Relaxed structures: GaAlB3N5

In GaAlB3N5, one Al atom in 4 was replaced by Zn or Sn. All runs used one cell of 40 atoms, in which the atoms and the lattice relaxed.

Zn substituting for Al in GaAlB3N5 (R3m), 1 in 4, relaxed in PBEsol (VASP):
{"group": "R3m", "cell": {"a": 5.563, "c": 34.94}, "sites": [["Al", "9b", 0.0007, 0.5003, 0.2058], ["B", "3a", 0, 0, 0.0013], ["B", "3a", 0, 0, 0.3932], ["B", "3a", 0, 0, 0.6083], ["B", "9b", 0.0006, 0.5003, 0.3936], ["B", "9b", 0.167, 0.3341, 0.3343], ["B", "9b", 0.1683, 0.3366, 0.9423], ["Ga", "3a", 0, 0, 0.7964], ["Ga", "9b", 0.1669, 0.3337, 0.1287], ["N", "3a", 0, 0, 0.0454], ["N", "3a", 0, 0, 0.2633], ["N", "3a", 0, 0, 0.4361], ["N", "3a", 0, 0, 0.6527], ["N", "3a", 0, 0, 0.8501], ["N", "9b", 0.0014, 0.5007, 0.2603], ["N", "9b", 0.0018, 0.5009, 0.4367], ["N", "9b", 0.0023, 0.5011, 0.6531], ["N", "9b", 0.167, 0.334, 0.3784], ["N", "9b", 0.1708, 0.3417, 0.1815], ["Zn", "3a", 0, 0, 0.2088]]}

Sn substituting for Al in GaAlB3N5 (R3m), 1 in 4, spin-polarized, relaxed in PBEsol (VASP):
{"group": "R3m", "cell": {"a": 5.627, "c": 35.201}, "sites": [["Al", "9b", 0.1678, 0.3355, 0.5387], ["B", "3a", 0, 0, 0.0023], ["B", "3a", 0, 0, 0.3929], ["B", "3a", 0, 0, 0.609], ["B", "9b", 0.0011, 0.5006, 0.3937], ["B", "9b", 0.0022, 0.5011, 0.6104], ["B", "9b", 0.168, 0.336, 0.335], ["Ga", "3a", 0, 0, 0.7954], ["Ga", "9b", 0.1681, 0.3362, 0.1265], ["N", "3a", 0, 0, 0.0457], ["N", "3a", 0, 0, 0.2669], ["N", "3a", 0, 0, 0.4352], ["N", "3a", 0, 0, 0.653], ["N", "3a", 0, 0, 0.8496], ["N", "9b", 0.0022, 0.5011, 0.2608], ["N", "9b", 0.0026, 0.5013, 0.4366], ["N", "9b", 0.0049, 0.5025, 0.6538], ["N", "9b", 0.1674, 0.3348, 0.3783], ["N", "9b", 0.177, 0.3541, 0.1802], ["Sn", "3a", 0, 0, 0.2083]]}
